Relaxed structures: InAl4N5

One point defect at a time was put into InAl4N5: N vacancy (site 1 of 5); In vacancy. The perfect cell has 40 atoms. Its lattice was held, and the atoms relaxed.

A neutral N vacancy (site 1 of 5) in InAl4N5 (R3m), 40-atom cell, spin-polarized, relaxed in PBEsol (VASP):
{"group": "R3m", "cell": {"a": 6.346, "c": 39.283}, "sites": [["Al", "3a", 0, 0, 0.0962], ["Al", "3a", 0, 0, 0.3013], ["Al", "3a", 0, 0, 0.6987], ["Al", "3a", 0, 0, 0.908], ["Al", "9b", 0.0004, 0.5002, 0.6987], ["Al", "9b", 0.0006, 0.5003, 0.3016], ["Al", "9b", 0.0032, 0.5016, 0.9033], ["Al", "9b", 0.1671, 0.3342, 0.4291], ["In", "3a", 0, 0, 0.4984], ["In", "9b", 0.0276, 0.5138, 0.4999], ["N", "3a", 0, 0, 0.0473], ["N", "3a", 0, 0, 0.2532], ["N", "3a", 0, 0, 0.4432], ["N", "3a", 0, 0, 0.6499], ["N", "9b", 0.0003, 0.5002, 0.2527], ["N", "9b", 0.0004, 0.5002, 0.65], ["N", "9b", 0.0045, 0.5023, 0.8562], ["N", "9b", 0.1668, 0.3335, 0.3804], ["N", "9b", 0.167, 0.334, 0.777]]}

A neutral In vacancy in InAl4N5 (R3m), 40-atom cell, spin-polarized, relaxed in PBEsol (VASP):
{"group": "R3m", "cell": {"a": 6.346, "c": 39.283}, "sites": [["Al", "3a", 0, 0, 0.1984], ["Al", "3a", 0, 0, 0.4046], ["Al", "3a", 0, 0, 0.5958], ["Al", "3a", 0, 0, 0.8015], ["Al", "9b", 0.1667, 0.3335, 0.532], ["Al", "9b", 0.1668, 0.3337, 0.1349], ["Al", "9b", 0.1674, 0.3348, 0.9292], ["Al", "9b", 0.1679, 0.3358, 0.7377], ["In", "9b", 0.0005, 0.5003, 0.9989], ["N", "3a", 0, 0, 0.1503], ["N", "3a", 0, 0, 0.357], ["N", "3a", 0, 0, 0.5476], ["N", "3a", 0, 0, 0.7532], ["N", "3a", 0, 0, 0.9393], ["N", "9b", 0.0001, 0.5001, 0.1504], ["N", "9b", 0.0003, 0.5002, 0.944], ["N", "9b", 0.1668, 0.3337, 0.0867], ["N", "9b", 0.1673, 0.3345, 0.8806], ["N", "9b", 0.1691, 0.3383, 0.69]]}
